Relaxed structures: TiTaWN3

Hydrostatic pressure was applied to TiTaWN3. The atoms and the lattice relaxed at each pressure.

TiTaWN3 (Pm), relaxed in PBEsol (Quantum ESPRESSO):
{"group": "Pm", "cell": {"a": 5.709, "b": 2.874, "c": 7.494, "beta": 102.16}, "sites": [["N", "1a", 0.113, 0, 0.4456], ["N", "1a", 0.4414, 0, 0.774], ["N", "1a", 0.7804, 0, 0.1126], ["N", "1b", 0.1108, 0.5, 0.9475], ["N", "1b", 0.4402, 0.5, 0.2769], ["N", "1b", 0.7808, 0.5, 0.6095], ["Ta", "1a", 0.8323, 0, 0.8294], ["Ta", "1b", 0.5003, 0.5, 0.0042], ["Ti", "1a", 0.4996, 0, 0.4986], ["Ti", "1b", 0.8333, 0.5, 0.3353], ["W", "1a", 0.1672, 0, 0.1713], ["W", "1b", 0.1676, 0.5, 0.6617]]}

TiTaWN3 (Pm), relaxed in optB88-vdW (VASP):
{"group": "Pm", "cell": {"a": 5.765, "b": 2.902, "c": 7.571, "beta": 102.11}, "sites": [["N", "1a", 0.1131, 0, 0.4456], ["N", "1a", 0.4416, 0, 0.7743], ["N", "1a", 0.7799, 0, 0.1122], ["N", "1b", 0.1109, 0.5, 0.9475], ["N", "1b", 0.44, 0.5, 0.2764], ["N", "1b", 0.7809, 0.5, 0.61], ["Ta", "1a", 0.8323, 0, 0.8293], ["Ta", "1b", 0.5001, 0.5, 0.0044], ["Ti", "1a", 0.4995, 0, 0.4984], ["Ti", "1b", 0.8331, 0.5, 0.3357], ["W", "1a", 0.1672, 0, 0.1713], ["W", "1b", 0.1681, 0.5, 0.6615]]}

TiTaWN3 (Pm), relaxed in rev-vdW-DF2 (CP2K):
{"group": "Pm", "cell": {"a": 5.732, "b": 2.886, "c": 7.528, "beta": 102.13}, "sites": [["N", "1a", 0.1136, 0, 0.446], ["N", "1a", 0.4414, 0, 0.7749], ["N", "1a", 0.7797, 0, 0.1112], ["N", "1b", 0.1109, 0.5, 0.9475], ["N", "1b", 0.4387, 0.5, 0.2754], ["N", "1b", 0.7822, 0.5, 0.6111], ["Ta", "1a", 0.8325, 0, 0.8294], ["Ta", "1b", 0.5, 0.5, 0.0043], ["Ti", "1a", 0.4999, 0, 0.4985], ["Ti", "1b", 0.8329, 0.5, 0.3354], ["W", "1a", 0.1666, 0, 0.1711], ["W", "1b", 0.1681, 0.5, 0.6618]]}

TiTaWN3 (Pm), at 1.5 GPa, relaxed in r2SCAN (VASP):
{"group": "Pm", "cell": {"a": 5.738, "b": 2.888, "c": 7.536, "beta": 102.11}, "sites": [["N", "1a", 0.1134, 0, 0.4459], ["N", "1a", 0.4415, 0, 0.7744], ["N", "1a", 0.7796, 0, 0.1119], ["N", "1b", 0.111, 0.5, 0.9476], ["N", "1b", 0.4392, 0.5, 0.2757], ["N", "1b", 0.7815, 0.5, 0.6107], ["Ta", "1a", 0.8323, 0, 0.8295], ["Ta", "1b", 0.5001, 0.5, 0.0042], ["Ti", "1a", 0.4998, 0, 0.4985], ["Ti", "1b", 0.8327, 0.5, 0.3357], ["W", "1a", 0.1672, 0, 0.171], ["W", "1b", 0.1682, 0.5, 0.6616]]}

TiTaWN3 (Pm), at 1.5 GPa, relaxed in PBEsol (Quantum ESPRESSO):
{"group": "Pm", "cell": {"a": 5.701, "b": 2.87, "c": 7.484, "beta": 102.14}, "sites": [["N", "1a", 0.1129, 0, 0.4455], ["N", "1a", 0.4414, 0, 0.774], ["N", "1a", 0.7804, 0, 0.1127], ["N", "1b", 0.1108, 0.5, 0.9475], ["N", "1b", 0.4403, 0.5, 0.2771], ["N", "1b", 0.7806, 0.5, 0.6094], ["Ta", "1a", 0.8323, 0, 0.8293], ["Ta", "1b", 0.5003, 0.5, 0.0043], ["Ti", "1a", 0.4996, 0, 0.4986], ["Ti", "1b", 0.8332, 0.5, 0.3353], ["W", "1a", 0.1672, 0, 0.1713], ["W", "1b", 0.1675, 0.5, 0.6617]]}

TiTaWN3 (Pm), at 1.5 GPa, relaxed in rev-vdW-DF2 (CP2K):
{"group": "Pm", "cell": {"a": 5.724, "b": 2.882, "c": 7.517, "beta": 102.12}, "sites": [["N", "1a", 0.1136, 0, 0.446], ["N", "1a", 0.4414, 0, 0.7749], ["N", "1a", 0.7798, 0, 0.1113], ["N", "1b", 0.1109, 0.5, 0.9475], ["N", "1b", 0.4388, 0.5, 0.2756], ["N", "1b", 0.7821, 0.5, 0.611], ["Ta", "1a", 0.8325, 0, 0.8294], ["Ta", "1b", 0.5001, 0.5, 0.0043], ["Ti", "1a", 0.5, 0, 0.4985], ["Ti", "1b", 0.8329, 0.5, 0.3354], ["W", "1a", 0.1666, 0, 0.1712], ["W", "1b", 0.1681, 0.5, 0.6617]]}

TiTaWN3 (Pm), at 3 GPa, relaxed in r2SCAN (VASP):
{"group": "Pm", "cell": {"a": 5.729, "b": 2.883, "c": 7.526, "beta": 102.09}, "sites": [["N", "1a", 0.1133, 0, 0.4458], ["N", "1a", 0.4415, 0, 0.7744], ["N", "1a", 0.7796, 0, 0.112], ["N", "1b", 0.111, 0.5, 0.9476], ["N", "1b", 0.4394, 0.5, 0.2759], ["N", "1b", 0.7814, 0.5, 0.6105], ["Ta", "1a", 0.8323, 0, 0.8295], ["Ta", "1b", 0.5001, 0.5, 0.0042], ["Ti", "1a", 0.4998, 0, 0.4985], ["Ti", "1b", 0.8327, 0.5, 0.3357], ["W", "1a", 0.1672, 0, 0.171], ["W", "1b", 0.1682, 0.5, 0.6616]]}

TiTaWN3 (Pm), at 3 GPa, relaxed in PBEsol (Quantum ESPRESSO):
{"group": "Pm", "cell": {"a": 5.693, "b": 2.866, "c": 7.474, "beta": 102.13}, "sites": [["N", "1a", 0.1128, 0, 0.4455], ["N", "1a", 0.4414, 0, 0.7739], ["N", "1a", 0.7805, 0, 0.1128], ["N", "1b", 0.1108, 0.5, 0.9475], ["N", "1b", 0.4405, 0.5, 0.2772], ["N", "1b", 0.7805, 0.5, 0.6092], ["Ta", "1a", 0.8323, 0, 0.8293], ["Ta", "1b", 0.5004, 0.5, 0.0043], ["Ti", "1a", 0.4996, 0, 0.4986], ["Ti", "1b", 0.8332, 0.5, 0.3353], ["W", "1a", 0.1672, 0, 0.1713], ["W", "1b", 0.1675, 0.5, 0.6617]]}

TiTaWN3 (Pm), at 3 GPa, relaxed in rev-vdW-DF2 (CP2K):
{"group": "Pm", "cell": {"a": 5.715, "b": 2.877, "c": 7.507, "beta": 102.1}, "sites": [["N", "1a", 0.1135, 0, 0.4459], ["N", "1a", 0.4414, 0, 0.7749], ["N", "1a", 0.7798, 0, 0.1114], ["N", "1b", 0.1109, 0.5, 0.9475], ["N", "1b", 0.4389, 0.5, 0.2757], ["N", "1b", 0.782, 0.5, 0.6108], ["Ta", "1a", 0.8325, 0, 0.8294], ["Ta", "1b", 0.5001, 0.5, 0.0043], ["Ti", "1a", 0.5, 0, 0.4985], ["Ti", "1b", 0.8328, 0.5, 0.3354], ["W", "1a", 0.1666, 0, 0.1712], ["W", "1b", 0.1681, 0.5, 0.6617]]}

TiTaWN3 (Pm), at 4.5 GPa, relaxed in r2SCAN (VASP):
{"group": "Pm", "cell": {"a": 5.721, "b": 2.879, "c": 7.516, "beta": 102.08}, "sites": [["N", "1a", 0.1133, 0, 0.4458], ["N", "1a", 0.4416, 0, 0.7743], ["N", "1a", 0.7797, 0, 0.1121], ["N", "1b", 0.111, 0.5, 0.9476], ["N", "1b", 0.4395, 0.5, 0.276], ["N", "1b", 0.7813, 0.5, 0.6104], ["Ta", "1a", 0.8323, 0, 0.8295], ["Ta", "1b", 0.5002, 0.5, 0.0042], ["Ti", "1a", 0.4999, 0, 0.4984], ["Ti", "1b", 0.8326, 0.5, 0.3357], ["W", "1a", 0.1671, 0, 0.1711], ["W", "1b", 0.1682, 0.5, 0.6615]]}

TiTaWN3 (Pm), at 4.5 GPa, relaxed in PBEsol (Quantum ESPRESSO):
{"group": "Pm", "cell": {"a": 5.685, "b": 2.862, "c": 7.465, "beta": 102.11}, "sites": [["N", "1a", 0.1128, 0, 0.4454], ["N", "1a", 0.4414, 0, 0.7739], ["N", "1a", 0.7805, 0, 0.1129], ["N", "1b", 0.1108, 0.5, 0.9475], ["N", "1b", 0.4406, 0.5, 0.2774], ["N", "1b", 0.7803, 0.5, 0.6091], ["Ta", "1a", 0.8323, 0, 0.8293], ["Ta", "1b", 0.5004, 0.5, 0.0043], ["Ti", "1a", 0.4997, 0, 0.4986], ["Ti", "1b", 0.8332, 0.5, 0.3353], ["W", "1a", 0.1672, 0, 0.1714], ["W", "1b", 0.1675, 0.5, 0.6617]]}

TiTaWN3 (Pm), at 4.5 GPa, relaxed in optB88-vdW (VASP):
{"group": "Pm", "cell": {"a": 5.739, "b": 2.888, "c": 7.54, "beta": 102.06}, "sites": [["N", "1a", 0.1129, 0, 0.4455], ["N", "1a", 0.4416, 0, 0.7742], ["N", "1a", 0.78, 0, 0.1125], ["N", "1b", 0.1109, 0.5, 0.9475], ["N", "1b", 0.4405, 0.5, 0.2769], ["N", "1b", 0.7805, 0.5, 0.6096], ["Ta", "1a", 0.8323, 0, 0.8292], ["Ta", "1b", 0.5002, 0.5, 0.0045], ["Ti", "1a", 0.4996, 0, 0.4984], ["Ti", "1b", 0.833, 0.5, 0.3356], ["W", "1a", 0.1672, 0, 0.1714], ["W", "1b", 0.168, 0.5, 0.6614]]}

TiTaWN3 (Pm), at 4.5 GPa, relaxed in rev-vdW-DF2 (CP2K):
{"group": "Pm", "cell": {"a": 5.707, "b": 2.873, "c": 7.497, "beta": 102.09}, "sites": [["N", "1a", 0.1134, 0, 0.4459], ["N", "1a", 0.4415, 0, 0.7748], ["N", "1a", 0.7799, 0, 0.1115], ["N", "1b", 0.1109, 0.5, 0.9475], ["N", "1b", 0.4391, 0.5, 0.2758], ["N", "1b", 0.7818, 0.5, 0.6107], ["Ta", "1a", 0.8325, 0, 0.8294], ["Ta", "1b", 0.5001, 0.5, 0.0043], ["Ti", "1a", 0.5001, 0, 0.4985], ["Ti", "1b", 0.8328, 0.5, 0.3354], ["W", "1a", 0.1666, 0, 0.1712], ["W", "1b", 0.1681, 0.5, 0.6617]]}
